Relaxed structures: In2GaAl3As6

In In2GaAl3As6, one Al atom in 12 (site 2 of 3) was replaced by Si, Zn or Tl. All runs used one cell of 48 atoms, in which the atoms and the lattice relaxed.

In2GaAl3As6 (P1), relaxed in r2SCAN:
48
Lattice="-8.9688 6.159 -0.0043 -7.0847 -2.0534 -8.0087 -1.8832 -8.2103 8.0025" pbc="T T T"
As -10.455 0 -6.782
In -8.907 -2.053 -6.368
As -13.899 2.053 -5.363
In -12.34 0 -4.971
In -12.34 4.106 -4.971
As -8.029 -6.159 -3.891
As -8.03 -2.053 -3.891
As -8.03 2.052 -3.89
Ga -6.666 -4.106 -3.609
Ga -6.666 0 -3.608
As -11.267 -4.106 -2.564
As -11.268 0 -2.564
As -11.268 4.106 -2.563
Al -9.901 -6.158 -2.3
Al -9.901 -2.053 -2.3
Al -9.901 2.053 -2.299
As -5.614 -4.105 -1.358
As -14.582 -2.052 -1.363
As -5.614 0 -1.358
Al -13.216 -4.105 -1.055
Al -13.217 0.001 -1.054
Al -4.248 -2.052 -1.049
As -8.818 -6.157 -0.1
As -8.818 -2.052 -0.1
As -8.818 2.054 -0.099
Al -7.497 -8.21 0.269
Al -7.498 -4.105 0.27
Al -7.498 0.001 0.27
Al -7.498 4.107 0.271
As -12.338 -4.105 1.221
As -3.37 -2.053 1.226
As -12.338 0.001 1.222
In -10.791 -6.158 1.635
In -10.791 -2.052 1.636
In -10.791 2.053 1.636
As -6.813 -8.211 2.644
As -6.814 -4.105 2.645
As -6.814 0 2.645
In -5.254 -6.158 3.037
In -5.255 -2.052 3.037
As -9.913 -2.052 4.113
Ga -8.549 -4.105 4.395
Ga -8.549 0.001 4.395
As -4.183 -6.158 5.444
Al -11.784 -2.052 5.704
As -7.497 -4.104 6.645
Al -6.131 -6.157 6.954
As -10.702 -2.051 7.904

In2GaAl3As6 (P1), relaxed in PBEsol:
48
Lattice="-8.9518 6.1503 -0.0032 -7.0703 -2.0504 -7.9893 -1.8801 -8.1979 7.9836" pbc="T T T"
As -10.433 0 -6.76
In -8.889 -2.05 -6.353
As -13.87 2.05 -5.344
In -12.316 0 -4.958
In -12.317 4.1 -4.957
As -8.012 -6.15 -3.885
As -8.012 -2.05 -3.885
As -8.013 2.049 -3.884
Ga -6.655 -4.1 -3.599
Ga -6.655 0 -3.599
As -11.246 -4.099 -2.561
As -11.247 0 -2.56
As -11.247 4.1 -2.559
Al -9.883 -6.149 -2.297
Al -9.883 -2.049 -2.296
Al -9.884 2.05 -2.296
As -5.603 -4.099 -1.356
As -14.554 -2.048 -1.36
As -5.603 0.001 -1.356
Al -13.192 -4.098 -1.052
Al -13.192 0.001 -1.051
Al -4.24 -2.049 -1.047
As -8.801 -6.148 -0.097
As -8.802 -2.048 -0.097
As -8.802 2.051 -0.096
Al -7.48 -8.198 0.271
Al -7.481 -4.098 0.271
Al -7.481 0.001 0.272
Al -7.481 4.101 0.273
As -12.313 -4.099 1.224
As -3.362 -2.05 1.228
As -12.313 0.001 1.225
In -10.77 -6.148 1.631
In -10.77 -2.049 1.632
In -10.771 2.051 1.632
As -6.798 -8.199 2.643
As -6.799 -4.099 2.644
As -6.799 0.001 2.645
In -5.245 -6.149 3.03
In -5.246 -2.049 3.031
As -9.893 -2.049 4.1
Ga -8.536 -4.098 4.386
Ga -8.536 0.001 4.386
As -4.176 -6.149 5.428
Al -11.764 -2.048 5.689
As -7.484 -4.098 6.629
Al -6.121 -6.147 6.937
As -10.682 -2.047 7.888

Si substituting for Al (site 2 of 3) in In2GaAl3As6 (P1), 1 in 12, relaxed in r2SCAN:
48
Lattice="-8.9545 6.1729 0.0112 -7.052 -2.0469 -8.0196 -1.8876 -8.2196 8.0341" pbc="T T T"
As -10.416 0.026 -6.78
In -8.876 -2.028 -6.409
As -13.86 2.062 -5.358
In -12.3 0.009 -4.967
In -12.321 4.125 -4.983
As -7.999 -6.135 -3.878
As -8.034 -2.06 -3.91
As -8.018 2.06 -3.862
Ga -6.639 -4.075 -3.624
Ga -6.658 -0.017 -3.627
As -11.245 -4.101 -2.564
As -11.244 0.003 -2.552
As -11.297 4.115 -2.517
Al -9.866 -6.141 -2.287
Al -9.883 -2.052 -2.293
Al -9.886 2.043 -2.267
As -5.57 -4.061 -1.342
As -14.542 -2.027 -1.336
As -5.571 -0.044 -1.346
Al -13.183 -4.097 -1.029
Si -4.233 -2.056 -1.032
Al -13.164 0.018 -1.019
As -8.766 -6.142 -0.096
As -8.808 -2.05 -0.087
As -8.763 2.048 -0.095
Al -7.46 -8.204 0.28
Al -7.474 -4.078 0.306
Al -7.47 -0.024 0.301
Al -7.465 4.115 0.28
As -3.384 -2.063 1.183
As -12.306 -4.106 1.256
As -12.312 0.018 1.259
In -10.737 2.053 1.647
In -10.732 -6.147 1.667
In -10.774 -2.044 1.668
As -6.802 -8.206 2.662
As -6.819 -4.112 2.68
As -6.819 0.006 2.674
In -5.274 -2.053 3.046
In -5.241 -6.154 3.061
As -9.924 -2.061 4.156
Ga -8.55 -4.103 4.445
Ga -8.561 0.006 4.437
As -4.176 -6.153 5.472
Al -11.78 -2.03 5.766
As -7.481 -4.118 6.684
Al -6.102 -6.16 6.997
As -10.675 -2.05 7.948

Si substituting for Al (site 2 of 3) in In2GaAl3As6 (P1), 1 in 12, relaxed in PBEsol:
48
Lattice="-8.9388 6.1633 0.0135 -7.038 -2.0445 -7.9984 -1.886 -8.2062 8.0137" pbc="T T T"
As -10.396 0.029 -6.757
In -8.862 -2.026 -6.398
As -13.832 2.058 -5.335
In -12.279 0.008 -4.951
In -12.298 4.119 -4.966
As -7.982 -6.125 -3.871
As -8.021 -2.058 -3.906
As -8.001 2.055 -3.853
Ga -6.629 -4.067 -3.613
Ga -6.649 -0.021 -3.615
As -11.226 -4.096 -2.561
As -11.225 0.003 -2.547
As -11.279 4.109 -2.511
Al -9.85 -6.131 -2.282
Al -9.868 -2.05 -2.289
Al -9.871 2.041 -2.261
As -5.561 -4.051 -1.34
As -14.517 -2.024 -1.333
As -5.56 -0.049 -1.344
Al -13.16 -4.09 -1.025
Si -4.224 -2.054 -1.03
Al -13.142 0.021 -1.016
As -8.748 -6.132 -0.094
As -17.695 -4.09 -0.065
As -8.795 -2.046 -0.083
As -8.743 2.045 -0.093
Al -7.443 -8.191 0.282
Al -7.457 -4.068 0.31
Al -7.452 -0.027 0.304
Al -7.448 4.11 0.284
As -3.375 -2.063 1.187
As -12.282 -4.102 1.26
As -12.291 0.019 1.264
In -10.714 2.048 1.64
In -10.709 -6.138 1.662
In -10.757 -2.041 1.663
As -6.79 -8.193 2.663
As -6.807 -4.106 2.682
As -6.808 0.006 2.676
In -5.266 -2.05 3.037
In -5.234 -6.143 3.055
As -9.909 -2.058 4.143
Ga -8.54 -4.095 4.437
Ga -8.553 0.006 4.429
As -4.169 -6.142 5.456
Al -11.764 -2.027 5.753
As -7.469 -4.111 6.667
Al -6.094 -6.153 6.978

Zn substituting for Al (site 2 of 3) in In2GaAl3As6 (P1), 1 in 12, relaxed in r2SCAN:
48
Lattice="-8.9833 6.1415 -0.011 -7.1022 -2.0477 -8.012 -1.8805 -8.1873 7.9992" pbc="T T T"
As -10.482 -0.012 -6.793
In -8.929 -2.075 -6.351
As -13.93 2.054 -5.366
In -12.355 0.004 -4.974
In -12.338 4.092 -4.944
As -8.048 -6.15 -3.898
As -8.031 -2.044 -3.884
As -8.045 2.047 -3.902
Ga -6.673 -4.106 -3.583
Ga -6.666 0.012 -3.585
As -11.283 -4.095 -2.563
As -11.288 0.005 -2.567
As -11.286 4.095 -2.558
Al -9.921 -6.15 -2.305
Al -9.915 -2.042 -2.304
Al -9.925 2.071 -2.313
As -5.621 -4.094 -1.359
As -14.609 -2.053 -1.374
As -5.623 0.002 -1.359
Al -13.243 -4.095 -1.072
Zn -4.282 -2.046 -1.088
Al -13.26 0.011 -1.075
As -8.841 -6.147 -0.1
As -8.825 -2.044 -0.104
As -8.85 2.053 -0.1
Al -7.494 -4.103 0.246
Al -7.497 0.015 0.247
Al -7.51 -8.194 0.267
Al -7.516 4.096 0.268
As -12.365 -4.091 1.206
As -3.391 -2.042 1.19
As -12.362 0.004 1.204
In -10.811 -6.144 1.629
In -10.797 -2.044 1.625
In -10.822 2.076 1.635
As -6.823 -8.197 2.643
As -6.818 -4.086 2.633
As -6.817 -0.005 2.634
In -5.253 -6.144 3.034
In -5.218 -2.046 3.026
As -9.922 -2.042 4.102
Ga -8.556 -4.093 4.381
Ga -8.551 0 4.383
As -4.191 -6.147 5.443
Al -11.808 -2.066 5.685
As -7.51 -4.088 6.636
Al -6.16 -6.151 6.939
As -10.726 -2.045 7.897

Zn substituting for Al (site 2 of 3) in In2GaAl3As6 (P1), 1 in 12, relaxed in PBEsol:
48
Lattice="-8.9655 6.13 -0.0099 -7.0872 -2.0438 -7.9914 -1.8771 -8.1711 7.979" pbc="T T T"
As -10.459 -0.013 -6.771
In -8.911 -2.074 -6.334
As -13.9 2.051 -5.346
In -12.331 0.004 -4.96
In -12.311 4.084 -4.93
As -8.029 -6.137 -3.892
As -8.013 -2.04 -3.877
As -8.028 2.042 -3.895
Ga -6.66 -4.098 -3.57
Ga -6.654 0.012 -3.574
As -11.259 -4.087 -2.56
As -11.265 0.006 -2.563
As -11.276 4.087 -2.545
Al -9.901 -6.139 -2.301
Al -9.895 -2.037 -2.299
Al -9.908 2.069 -2.309
As -5.603 -4.076 -1.355
As -14.58 -2.047 -1.372
As -5.606 -0.008 -1.355
Al -13.217 -4.087 -1.07
Zn -4.276 -2.041 -1.087
Al -13.234 0.013 -1.073
As -8.823 -6.135 -0.097
As -8.807 -2.04 -0.101
As -8.834 2.049 -0.097
Al -7.474 -4.095 0.247
Al -7.478 0.017 0.249
Al -7.492 -8.179 0.269
Al -7.499 4.089 0.27
As -12.339 -4.082 1.207
As -3.388 -2.037 1.176
As -12.336 0.006 1.206
In -10.789 -6.133 1.624
In -10.775 -2.039 1.62
In -10.802 2.075 1.631
As -6.807 -8.182 2.643
As -6.801 -4.077 2.632
As -6.8 -0.007 2.632
In -5.243 -6.132 3.026
In -5.204 -2.042 3.018
As -9.902 -2.038 4.089
Ga -8.542 -4.085 4.37
Ga -8.536 0.001 4.373
As -4.184 -6.136 5.426
Al -11.788 -2.063 5.669
As -7.497 -4.081 6.619
Al -6.15 -6.139 6.92
As -10.708 -2.04 7.88

Tl substituting for Al (site 2 of 3) in In2GaAl3As6 (P1), 1 in 12, relaxed in r2SCAN:
48
Lattice="-9.0066 6.1837 -0.0058 -7.1162 -2.0622 -8.0388 -1.89 -8.2435 8.0307" pbc="T T T"
As -10.506 -0.009 -6.809
In -8.913 -2.03 -6.358
As -13.96 2.058 -5.385
In -12.391 0.001 -4.993
In -12.388 4.119 -5.031
As -8.068 -6.216 -3.902
As -8.039 -2.049 -3.879
As -8.058 2.066 -3.934
Ga -6.719 -4.15 -3.647
Ga -6.695 0.026 -3.644
As -11.174 4.125 -2.704
As -11.309 -4.123 -2.553
As -11.313 -0.001 -2.578
Al -9.946 -6.191 -2.308
Al -9.937 -2.059 -2.306
Al -9.912 2.043 -2.326
As -5.739 -4.275 -1.383
As -14.646 -2.087 -1.369
As -5.735 0.157 -1.378
Al -13.27 -4.123 -1.063
Tl -4.273 -2.06 -1.057
Al -13.272 -0.048 -1.065
As -8.882 -6.204 -0.092
As -8.851 -2.059 -0.098
As -8.885 2.079 -0.093
Al -7.531 -8.248 0.27
Al -7.569 -4.147 0.282
Al -7.566 0.027 0.284
Al -7.536 4.126 0.272
As -12.385 -4.116 1.203
As -12.397 -0.009 1.215
As -3.315 -2.05 1.411
In -10.864 -6.185 1.633
In -10.835 -2.06 1.638
In -10.839 2.032 1.662
As -6.833 -8.246 2.648
As -6.837 -4.124 2.652
As -6.836 0.007 2.652
In -5.275 -6.185 3.042
In -5.296 -2.058 3.092
As -9.928 -2.048 4.113
Ga -8.582 -4.12 4.401
Ga -8.565 -0.001 4.411
As -4.203 -6.185 5.458
Al -11.797 -2.038 5.706
As -7.537 -4.099 6.666
Al -6.155 -6.136 6.978
As -10.748 -2.056 7.931

Tl substituting for Al (site 2 of 3) in In2GaAl3As6 (P1), 1 in 12, relaxed in PBEsol:
48
Lattice="-8.9876 6.1736 -0.0048 -7.1004 -2.0587 -8.02 -1.8863 -8.2293 8.0123" pbc="T T T"
As -10.482 -0.01 -6.788
In -8.892 -2.027 -6.343
As -13.927 2.054 -5.367
In -12.365 0.001 -4.98
In -12.362 4.112 -5.02
As -8.048 -6.205 -3.895
As -8.019 -2.045 -3.872
As -8.04 2.062 -3.928
Ga -6.706 -4.142 -3.638
Ga -6.682 0.025 -3.634
As -11.155 4.118 -2.699
As -11.284 -4.116 -2.55
As -11.29 -0.001 -2.575
Al -9.925 -6.181 -2.305
Al -9.918 -2.055 -2.303
Al -9.893 2.039 -2.321
As -5.724 -4.262 -1.38
As -14.615 -2.082 -1.366
As -5.72 0.151 -1.375
Al -13.243 -4.116 -1.061
Tl -4.26 -2.056 -1.051
Al -13.244 -0.046 -1.063
As -8.864 -6.193 -0.089
As -8.833 -2.054 -0.096
As -8.867 2.077 -0.089
Al -7.512 -8.233 0.271
Al -7.551 -4.139 0.284
Al -7.548 0.027 0.285
Al -7.517 4.119 0.274
As -12.356 -4.108 1.204
As -12.37 -0.008 1.218
As -3.309 -2.045 1.409
In -10.842 -6.175 1.628
In -10.812 -2.055 1.633
In -10.817 2.029 1.659
As -6.817 -8.232 2.646
As -6.821 -4.117 2.651
As -6.82 0.007 2.651
In -5.265 -6.175 3.035
In -5.287 -2.054 3.087
As -9.907 -2.045 4.1
Ga -8.567 -4.113 4.392
Ga -8.549 -0.001 4.402
As -4.195 -6.174 5.442
Al -11.775 -2.033 5.692
As -7.522 -4.092 6.649
Al -6.141 -6.125 6.961
As -10.727 -2.053 7.916
